Relaxed structures: TaMoSSe3

In TaMoSSe3, every Ta atom was replaced by V or Nb. Each began in the structure of TaMoSSe3, and the atoms and the lattice relaxed within its symmetry.

VMoSSe3 (P3m1), spin-polarized, relaxed in PBE+D3(BJ) (VASP):
{"group": "P3m1", "cell": {"a": 3.246, "c": 12.379}, "sites": [["Mo", "1c", "2/3", "1/3", 0.2579], ["S", "1a", 0, 0, 0.3802], ["Se", "1a", 0, 0, 0.1204], ["Se", "1c", "2/3", "1/3", 0.6173], ["Se", "1c", "2/3", "1/3", 0.8771], ["V", "1a", 0, 0, 0.747]]}

VMoSSe3 (P3m1), held on the lattice of TaMoSSe3, spin-polarized, relaxed in PBE+D3(BJ) (VASP):
{"group": "P3m1", "cell": {"a": 3.32, "c": 12.505}, "sites": [["Mo", "1c", "2/3", "1/3", 0.2576], ["S", "1a", 0, 0, 0.377], ["Se", "1a", 0, 0, 0.1233], ["Se", "1c", "2/3", "1/3", 0.6201], ["Se", "1c", "2/3", "1/3", 0.8748], ["V", "1a", 0, 0, 0.7472]]}
